CuAgAsO3 (Pc)

CuAgAsO3 was modelled from Ag2BiO3 (Pc) by replacing 50% of the Ag by Cu in an ordered pattern, then replacing Bi by As.

How was it computed?
The geometry is from PBEsol (our DFT code, 420 eV cutoff) under symmetry constraints. Single-point runs followed with G0W0@r2SCAN (VASP).

Computing times, on virtual CPUs of a shared AMD EPYC server
Method | k-points | One run
PBEsol (our DFT code) | 4×3×4 | 2.2 min on 1 CPU
r2SCAN (our DFT code) | 4×3×4 | 58 s on 2 CPUs
HSE12s+SOC (our DFT code) | 3×3×3 | 6 min on 12 CPUs
HSE06 (our DFT code) | 3×3×3 | 72 s on 4 CPUs
HSE06 (VASP) | 2×2×2 | not given
G0W0@r2SCAN (VASP) | 2×2×2 | not given
evGW@r2SCAN (VASP) | 2×2×2 | not given
One run is the wall time to compute the 24-atom cell from scratch, at fixed geometry with those k-points, plus any analysis of its bands, orbitals and charges, which differs between methods. Semilocal runs correct the energies, forces and stresses of HSE12s+SOC (our DFT code) and HSE06 (our DFT code) for a coarse k-mesh, and a single run's time leaves them out.

The G0W0@r2SCAN gap is rough, as its basis and k-mesh aren't fully converged.

Where are the atoms?
data_CuAgAsO3
_symmetry_space_group_name_H-M 'Pc'
_symmetry_Int_Tables_number 7
_cell_length_a 5.854
_cell_length_b 5.899
_cell_length_c 9.749
_cell_angle_alpha 90
_cell_angle_beta 118.27
_cell_angle_gamma 90
loop_
_atom_site_label
_atom_site_fract_x
_atom_site_fract_y
_atom_site_fract_z
O1 0.2916 0.067 0.6959
O2 0.6234 0.4352 0.1505
O3 0.7183 0.0944 0.3374
O4 0.3262 0.372 0.2944
O5 0.5051 0.0252 0.0175
O6 0.1166 0.7077 0.4935
Ag1 0.0003 0.6497 0.0027
Cu1 0.5287 0.7055 0.0366
Cu2 0.9748 0.4006 0.2214
Ag2 0.9684 0.1271 0.7537
As1 0.4059 0.2243 0.1598
As2 0.5801 0.1635 0.8759

What does the calculation predict?
Property | PBEsol | G0W0@r2SCAN
Band gap (eV) | 0.84 | 1.79
Formation energy (eV/atom) | −0.691 | n/a
Volume per atom (Å³) | 12.36 | n/a
Bulk modulus (GPa) | 78 | n/a

In PBEsol the gap is nearly direct; the valence edge is mainly Cu d and O p. evGW@r2SCAN tends to overestimate gaps. The self-consistent evGW@r2SCAN in the program VASP gives a band gap of 2.22 eV. The hybrid HSE06 in our DFT code disagrees on the band gap, giving 2.55 eV. The hybrid HSE12s+SOC in our DFT code disagrees on the band gap, giving 2.36 eV. The machine-learned potential SevenNet-0+D3(BJ) has no result, as it relaxes the crystal to another structure.

What is known of its stability?
At 0 K, PBEsol finds no imaginary vibration at the zone centre, though r2SCAN in our DFT code finds it unstable against strain.